Relaxed structures: CdS

One point defect at a time was put into strained CdS: Cd vacancy; S interstitial; O interstitial. The perfect cell has 32 atoms. Its lattice was held, and the atoms relaxed.

CdS (I-4m2), under +2% of biaxial strain in the (001) plane, relaxed in PBE:
{"group": "I-4m2", "cell": {"a": 4.275, "c": 5.756}, "sites": [["Cd", "2a", 0, 0, 0], ["S", "2d", 0, 0.5, 0.75]]}

A neutral Cd vacancy in CdS (I-4m2), under +2% of biaxial strain in the (001) plane, 32-atom cell, spin-polarized, relaxed in PBE:
{"group": "I-42m", "cell": {"a": 12.09, "c": 11.512}, "sites": [["Cd", "2b", 0, 0, 0.5], ["Cd", "4c", 0, 0.5, 0], ["Cd", "8i", 0.2493, 0.2493, 0.0027], ["Cd", "16j", 0.0022, 0.2469, 0.2453], ["S", "8i", 0.1243, 0.1243, 0.6265], ["S", "8i", 0.1254, 0.1254, 0.1216], ["S", "16j", 0.1246, 0.3742, 0.3745]]}

A neutral S interstitial in CdS (I-4m2), under +2% of biaxial strain in the (001) plane, 32-atom cell, relaxed in PBE:
{"group": "C2", "cell": {"a": 16.695, "b": 12.09, "c": 11.512, "beta": 133.6}, "sites": [["Cd", "4c", 0.1176, 0.6314, 0.7463], ["Cd", "4c", 0.1207, 0.1185, 0.2422], ["Cd", "4c", 0.1211, 0.3734, 0.4943], ["Cd", "4c", 0.1217, 0.8684, 0.4861], ["Cd", "4c", 0.123, 0.1226, 0.7465], ["Cd", "4c", 0.1254, 0.3719, 0.0059], ["Cd", "4c", 0.1429, 0.6052, 0.2778], ["Cd", "4c", 0.1537, 0.8882, 0.0216], ["S", "2a", 0, 0.247, 0], ["S", "2b", 0, 0.2484, 0.5], ["S", "2b", 0, 0.7539, 0.5], ["S", "4c", 0.0026, 0.4981, 0.7567], ["S", "4c", 0.0062, 0.9965, 0.76], ["S", "4c", 0.0764, 0.7822, 0.1198], ["S", "4c", 0.2343, 0.5107, 0.73], ["S", "4c", 0.2399, 0.2468, 0.4856], ["S", "4c", 0.2405, 0.99, 0.7402], ["S", "4c", 0.2445, 0.2464, 0.9973]]}

A neutral O interstitial in CdS (I-4m2), under +2% of biaxial strain in the (001) plane, 32-atom cell, relaxed in PBE:
33
Lattice="0 8.5492 5.7562 0 8.5492 -5.7562 -8.5492 0 -5.7562" pbc="T T T"
S -6.4 8.545 -10.014
Cd -6.426 6.412 -8.575
Cd -6.439 10.676 -8.586
S -4.29 10.671 -7.19
S -8.521 6.412 -7.118
S -4.321 6.412 -7.108
Cd -4.32 12.78 -5.759
Cd -8.529 0.059 -5.704
Cd -4.265 4.238 -5.714
Cd -4.265 8.585 -5.714
Cd -8.529 12.764 -5.704
S -6.387 4.261 -4.268
S -2.124 4.282 -4.293
S -2.124 8.542 -4.293
S -6.387 8.562 -4.268
S -2.212 12.742 -4.33
S -6.4 12.828 -4.258
Cd -2.499 14.961 -3.077
Cd -6.114 6.412 -2.914
Cd -2.042 6.412 -2.858
Cd -2.135 2.16 -2.834
Cd -6.439 10.697 -2.83
Cd -2.135 10.663 -2.834
S -0.011 2.179 -1.383
S -4.113 6.412 -1.359
S -0.011 10.645 -1.383
S -4.29 10.702 -1.434
S -8.12 6.412 -1.259
Cd -4.32 8.593 -0.003
Cd -0.017 4.315 0.117
Cd -0.017 8.509 0.117
S -2.212 8.631 1.426
O -0.371 6.412 3.088
